Ta3Mn3Co3AlGa2 (Imm2)

Ta3Mn3Co3AlGa2 was modelled from TaMnCoGa (F-43m) by replacing 33.3% of the Ga by Al in an ordered pattern.

r2SCAN: meta-GGA DFT (our DFT code), gave the structure
HSE06: hybrid DFT (VASP), at the r2SCAN geometry
PBEsol: plane-wave DFT (our DFT code), relaxed for itself
MACE-MPA-0: machine-learned potential, relaxed for itself

Computing times, on virtual CPUs of a shared AMD EPYC server
Method | k-points | One run
r2SCAN (our DFT code) | 8×8×8 | 2.8 min on 2 CPUs
PBEsol (our DFT code) | 8×8×8 | 3.3 min on 1 CPU
r2SCAN+rVV10 (our DFT code) | 8×8×8 | 2.5 min on 1 CPU
v2-sregTM (VASP) | 8×8×8 | not given
HSE06 (VASP) | 4×4×4 | not given
MACE-MPA-0 | n/a | under 1 s on 1 CPU
One run is the wall time to compute the 12-atom cell from scratch, at fixed geometry with those k-points, plus any analysis of its bands, orbitals and charges, which differs between methods. Semilocal runs correct the energies, forces and stresses of HSE06 (VASP) for a coarse k-mesh, and a single run's time leaves them out.

The properties listed below are for a state with no moment on Co or Mn. The formation energy's elemental references include antiferromagnetic fcc Mn. The HSE06 k-mesh is coarse, which can put its gap about 0.05 eV off.

data_Ta3Mn3Co3AlGa2
_symmetry_space_group_name_H-M 'Imm2'
_symmetry_Int_Tables_number 44
_cell_length_a 4.168
_cell_length_b 12.506
_cell_length_c 5.896
_cell_angle_alpha 90
_cell_angle_beta 90
_cell_angle_gamma 90
loop_
_atom_site_label
_atom_site_fract_x
_atom_site_fract_y
_atom_site_fract_z
Mn1 0 0.3341 0.251
Mn2 0 0 0.2481
Co1 0 0.3341 0.7488
Co2 0 0 0.7523
Al1 0 0.5 0.4996
Ga1 0 0.1664 0.5002
Ta1 0 0.1671 0.0002
Ta2 0.5 0 0.4997

At 0 K, PBEsol finds no imaginary vibration at the zone centre.

Property | r2SCAN | HSE06 | PBEsol | MACE-MPA-0
Band gap (eV) | 0.27 | 1.24 | 0.00 | n/a
Formation energy (eV/atom) | −0.238 | n/a | −0.346 | −0.311
Volume per atom (Å³) | 12.81 | n/a | 12.66 | 13.25
Bulk modulus (GPa) | 231 | n/a | 232 | 208
Shear modulus (GPa) | 137 | n/a | 121 | 92
Debye temperature from elasticity (K) | 491 | n/a | 461 | 408